Relaxed structures: CuSiO3

In CuSiO3, one O atom in 24 (2-fold site) was replaced by C, Ge or As. All runs used one cell of 40 atoms, in which the atoms and the lattice relaxed.

C substituting for O (2-fold site) in CuSiO3 (Pmma), 1 in 24, spin-polarized, not the ground state, relaxed in r2SCAN+D3(BJ):
{"group": "Amm2", "cell": {"a": 8.356, "b": 11.409, "c": 9.26}, "sites": [["C", "2a", 0, 0, 0.3343], ["Cu", "4c", 0.2206, 0, 0.4751], ["Cu", "4c", 0.2468, 0, 0.0031], ["Cu", "8f", 0.2507, 0.2499, 0.0009], ["O", "2a", 0, 0, 0.8006], ["O", "2b", 0.5, 0, 0.1968], ["O", "2b", 0.5, 0, 0.6995], ["O", "4d", 0, 0.2418, 0.8032], ["O", "4e", 0.5, 0.249, 0.6987], ["O", "8f", 0.1583, 0.1263, 0.1146], ["O", "8f", 0.1587, 0.1226, 0.6058], ["O", "8f", 0.34, 0.1252, 0.3873], ["O", "8f", 0.3402, 0.1244, 0.8911], ["Si", "4d", 0, 0.1223, 0.7058], ["Si", "4d", 0, 0.1301, 0.2173], ["Si", "4e", 0.5, 0.124, 0.7923], ["Si", "4e", 0.5, 0.1251, 0.2896]]}

C substituting for O (2-fold site) in CuSiO3 (Pmma), 1 in 24, spin-polarized, not the ground state, relaxed in rVV10:
{"group": "Amm2", "cell": {"a": 8.326, "b": 11.57, "c": 9.587}, "sites": [["C", "2a", 0, 0, 0.3328], ["Cu", "4c", 0.2112, 0, 0.4704], ["Cu", "4c", 0.2469, 0, 0.0023], ["Cu", "8f", 0.2515, 0.2499, 0.502], ["O", "2a", 0, 0, 0.7966], ["O", "2b", 0.5, 0, 0.2008], ["O", "2b", 0.5, 0, 0.7049], ["O", "4d", 0, 0.2432, 0.7983], ["O", "4e", 0.5, 0.249, 0.7029], ["O", "8f", 0.1617, 0.1226, 0.6073], ["O", "8f", 0.1623, 0.126, 0.1157], ["O", "8f", 0.3367, 0.1253, 0.3861], ["O", "8f", 0.3373, 0.1249, 0.8906], ["Si", "4d", 0, 0.1231, 0.705], ["Si", "4d", 0, 0.128, 0.2147], ["Si", "4e", 0.5, 0.1241, 0.794], ["Si", "4e", 0.5, 0.1249, 0.2912]]}

C substituting for O (2-fold site) in CuSiO3 (Pmma), 1 in 24, spin-polarized, not the ground state, relaxed in r2SCAN+rVV10:
{"group": "Amm2", "cell": {"a": 8.321, "b": 11.414, "c": 9.258}, "sites": [["C", "2a", 0, 0, 0.3362], ["Cu", "4c", 0.2185, 0, 0.4741], ["Cu", "4c", 0.2468, 0, 0.003], ["Cu", "8f", 0.2508, 0.2499, 0.001], ["O", "2a", 0, 0, 0.8019], ["O", "2b", 0.5, 0, 0.1958], ["O", "2b", 0.5, 0, 0.6983], ["O", "4d", 0, 0.2418, 0.8043], ["O", "4e", 0.5, 0.2491, 0.6976], ["O", "8f", 0.159, 0.1263, 0.1153], ["O", "8f", 0.1593, 0.1224, 0.6064], ["O", "8f", 0.3393, 0.1251, 0.3869], ["O", "8f", 0.3395, 0.1245, 0.8903], ["Si", "4d", 0, 0.1223, 0.7068], ["Si", "4d", 0, 0.1298, 0.2183], ["Si", "4e", 0.5, 0.124, 0.7913], ["Si", "4e", 0.5, 0.125, 0.2887]]}

Ge substituting for O (2-fold site) in CuSiO3 (Pmma), 1 in 24, spin-polarized, not the ground state, relaxed in r2SCAN+D3(BJ):
{"group": "Amm2", "cell": {"a": 8.148, "b": 11.539, "c": 10.117}, "sites": [["Cu", "4c", 0.2462, 0, 0.9989], ["Cu", "4c", 0.2546, 0, 0.4998], ["Cu", "8f", 0.2508, 0.2496, 0.4968], ["Ge", "2a", 0, 0, 0.3606], ["O", "2a", 0, 0, 0.7775], ["O", "2b", 0.5, 0, 0.2155], ["O", "2b", 0.5, 0, 0.718], ["O", "4d", 0, 0.2376, 0.7775], ["O", "4e", 0.5, 0.2493, 0.719], ["O", "8f", 0.1642, 0.1281, 0.1038], ["O", "8f", 0.1686, 0.1239, 0.6049], ["O", "8f", 0.3359, 0.1241, 0.8933], ["O", "8f", 0.3373, 0.1239, 0.3914], ["Si", "4d", 0, 0.12, 0.691], ["Si", "4d", 0, 0.1373, 0.1964], ["Si", "4e", 0.5, 0.1244, 0.8025], ["Si", "4e", 0.5, 0.1248, 0.2987]]}

Ge substituting for O (2-fold site) in CuSiO3 (Pmma), 1 in 24, spin-polarized, not the ground state, relaxed in rVV10:
{"group": "Amm2", "cell": {"a": 8.298, "b": 11.769, "c": 10.12}, "sites": [["Cu", "4c", 0.2464, 0, 0.9996], ["Cu", "4c", 0.2565, 0, 0.4989], ["Cu", "8f", 0.2526, 0.2496, 0.9976], ["Ge", "2a", 0, 0, 0.3627], ["O", "2a", 0, 0, 0.7783], ["O", "2b", 0.5, 0, 0.2139], ["O", "2b", 0.5, 0, 0.7163], ["O", "4d", 0, 0.2363, 0.7805], ["O", "4e", 0.5, 0.2485, 0.7167], ["O", "8f", 0.164, 0.1279, 0.1069], ["O", "8f", 0.1665, 0.1244, 0.604], ["O", "8f", 0.3361, 0.1236, 0.8923], ["O", "8f", 0.3375, 0.1251, 0.3892], ["Si", "4d", 0, 0.1198, 0.6919], ["Si", "4d", 0, 0.1402, 0.1983], ["Si", "4e", 0.5, 0.1243, 0.8014], ["Si", "4e", 0.5, 0.1253, 0.2968]]}

Ge substituting for O (2-fold site) in CuSiO3 (Pmma), 1 in 24, spin-polarized, not the ground state, relaxed in r2SCAN+rVV10:
{"group": "Amm2", "cell": {"a": 8.113, "b": 11.549, "c": 10.099}, "sites": [["Cu", "4c", 0.2461, 0, 0.9988], ["Cu", "4c", 0.2557, 0, 0.5006], ["Cu", "8f", 0.2508, 0.2495, 0.4967], ["Ge", "2a", 0, 0, 0.3619], ["O", "2a", 0, 0, 0.779], ["O", "2b", 0.5, 0, 0.2141], ["O", "2b", 0.5, 0, 0.7164], ["O", "4d", 0, 0.2376, 0.7789], ["O", "4e", 0.5, 0.2493, 0.7176], ["O", "8f", 0.1649, 0.1282, 0.1044], ["O", "8f", 0.1695, 0.124, 0.6059], ["O", "8f", 0.3351, 0.124, 0.8924], ["O", "8f", 0.3367, 0.1238, 0.3907], ["Si", "4d", 0, 0.12, 0.6922], ["Si", "4d", 0, 0.1373, 0.1974], ["Si", "4e", 0.5, 0.1244, 0.8013], ["Si", "4e", 0.5, 0.1248, 0.2975]]}

As substituting for O (2-fold site) in CuSiO3 (Pmma), 1 in 24, spin-polarized, not the ground state, relaxed in r2SCAN+D3(BJ):
{"group": "Amm2", "cell": {"a": 8.495, "b": 11.507, "c": 9.829}, "sites": [["As", "2a", 0, 0, 0.3568], ["Cu", "4c", 0.2469, 0, 0.9978], ["Cu", "4c", 0.2495, 0, 0.4955], ["Cu", "8f", 0.2517, 0.2495, 0.498], ["O", "2a", 0, 0, 0.7808], ["O", "2b", 0.5, 0, 0.2159], ["O", "2b", 0.5, 0, 0.7164], ["O", "4d", 0, 0.2396, 0.7802], ["O", "4e", 0.5, 0.2493, 0.7165], ["O", "8f", 0.1574, 0.1276, 0.1], ["O", "8f", 0.1618, 0.1241, 0.6034], ["O", "8f", 0.342, 0.1244, 0.8958], ["O", "8f", 0.344, 0.1256, 0.3956], ["Si", "4d", 0, 0.1206, 0.6913], ["Si", "4d", 0, 0.137, 0.1936], ["Si", "4e", 0.5, 0.1245, 0.8032], ["Si", "4e", 0.5, 0.1253, 0.3013]]}

As substituting for O (2-fold site) in CuSiO3 (Pmma), 1 in 24, spin-polarized, not the ground state, relaxed in rVV10:
{"group": "Amm2", "cell": {"a": 8.481, "b": 11.721, "c": 9.993}, "sites": [["As", "2a", 0, 0, 0.3598], ["Cu", "4c", 0.2473, 0, 0.9982], ["Cu", "4c", 0.2508, 0, 0.4954], ["Cu", "8f", 0.2527, 0.2497, 0.9984], ["O", "2a", 0, 0, 0.7804], ["O", "2b", 0.5, 0, 0.215], ["O", "2b", 0.5, 0, 0.7153], ["O", "4d", 0, 0.2392, 0.7816], ["O", "4e", 0.5, 0.2488, 0.715], ["O", "8f", 0.1607, 0.1271, 0.1045], ["O", "8f", 0.1635, 0.1249, 0.6048], ["O", "8f", 0.3395, 0.1241, 0.8932], ["O", "8f", 0.3415, 0.1263, 0.3921], ["Si", "4d", 0, 0.1209, 0.6929], ["Si", "4d", 0, 0.1381, 0.1956], ["Si", "4e", 0.5, 0.1244, 0.8013], ["Si", "4e", 0.5, 0.1257, 0.2986]]}

As substituting for O (2-fold site) in CuSiO3 (Pmma), 1 in 24, spin-polarized, not the ground state, relaxed in r2SCAN+rVV10:
{"group": "Amm2", "cell": {"a": 8.468, "b": 11.516, "c": 9.808}, "sites": [["As", "2a", 0, 0, 0.3581], ["Cu", "4c", 0.2469, 0, 0.9977], ["Cu", "4c", 0.2505, 0, 0.4962], ["Cu", "8f", 0.2517, 0.2495, 0.4979], ["O", "2a", 0, 0, 0.7824], ["O", "2b", 0.5, 0, 0.2144], ["O", "2b", 0.5, 0, 0.7147], ["O", "4d", 0, 0.2396, 0.7817], ["O", "4e", 0.5, 0.2494, 0.715], ["O", "8f", 0.158, 0.1277, 0.1007], ["O", "8f", 0.1625, 0.1242, 0.6044], ["O", "8f", 0.3414, 0.1244, 0.8949], ["O", "8f", 0.3436, 0.1255, 0.3949], ["Si", "4d", 0, 0.1207, 0.6926], ["Si", "4d", 0, 0.137, 0.1946], ["Si", "4e", 0.5, 0.1245, 0.8019], ["Si", "4e", 0.5, 0.1253, 0.3001]]}
